Relaxed structures: HfTiSi4

One point defect at a time was put into HfTiSi4: Si vacancy (site 1 of 4); Si vacancy (site 3 of 4). The perfect cell has 30 atoms. Its lattice was held, and the atoms relaxed.

A neutral Si vacancy (site 1 of 4) in HfTiSi4 (Amm2), 30-atom cell, relaxed in PBE (VASP):
29
Lattice="1.8285 -6.989 3.6186 0.9143 -3.4945 -7.2372 6.3726 3.5341 3.6186" pbc="T T T"
Hf 2.346 -3.094 -4.55
Si 2.742 -8.616 -2.86
Si 5.357 -6.072 -2.696
Si 2.056 -5.048 -2.722
Si 4.411 -2.58 -2.714
Si 1.149 -1.581 -2.706
Ti 5.905 -0.368 -2.657
Si 5.835 -7.774 -0.908
Hf 3.253 -6.616 -0.905
Si 4.937 -4.342 -0.901
Hf 2.359 -3.143 -0.877
Si 6.905 -1.993 -0.898
Si 3.963 -0.836 -0.901
Si 5.354 -6.06 0.887
Si 4.415 -2.59 0.912
Si 1.132 -1.571 0.905
Ti 5.895 -0.324 0.905
Si 3.496 0.926 0.898
Ti 6.805 -3.783 0.961
Si 1.828 -5.123 1.051
Hf 3.283 -6.623 2.707
Si 7.831 -5.435 2.696
Si 4.875 -4.325 2.714
Hf 2.361 -3.101 2.721
Si 6.909 -1.91 2.732
Si 3.961 -0.825 2.71
Si 5.958 1.625 2.708
Ti 6.824 -3.853 4.467
Ti 5.883 -0.282 4.466

A neutral Si vacancy (site 3 of 4) in HfTiSi4 (Amm2), 30-atom cell, relaxed in PBE (VASP):
29
Lattice="1.8285 -6.989 3.6186 0.9143 -3.4945 -7.2372 6.3726 3.5341 3.6186" pbc="T T T"
Hf 2.348 -3.156 -4.52
Si 4.402 -2.513 -2.764
Si 2.979 -8.557 -2.716
Si 5.35 -6.137 -2.664
Si 2.06 -5.062 -2.714
Ti 6.806 -3.82 -2.714
Si 1.149 -1.564 -2.711
Ti 5.909 -0.317 -2.663
Hf 3.245 -6.582 -0.908
Si 7.714 -5.5 -0.899
Si 4.87 -4.307 -0.948
Hf 2.357 -3.126 -0.895
Si 6.892 -1.933 -0.899
Si 3.953 -0.79 -0.882
Si 5.339 -6.115 0.837
Si 2.014 -5.079 0.928
Ti 6.809 -3.817 0.896
Si 4.415 -2.579 0.905
Si 1.097 -1.574 0.882
Ti 5.896 -0.326 0.913
Si 3.488 0.957 0.973
Hf 3.268 -6.612 2.714
Si 7.806 -5.425 2.714
Si 4.888 -4.365 2.691
Hf 2.352 -3.109 2.704
Si 6.891 -1.928 2.708
Si 5.861 1.584 2.708
Si 3.965 -0.849 2.757
Ti 6.825 -3.819 4.473
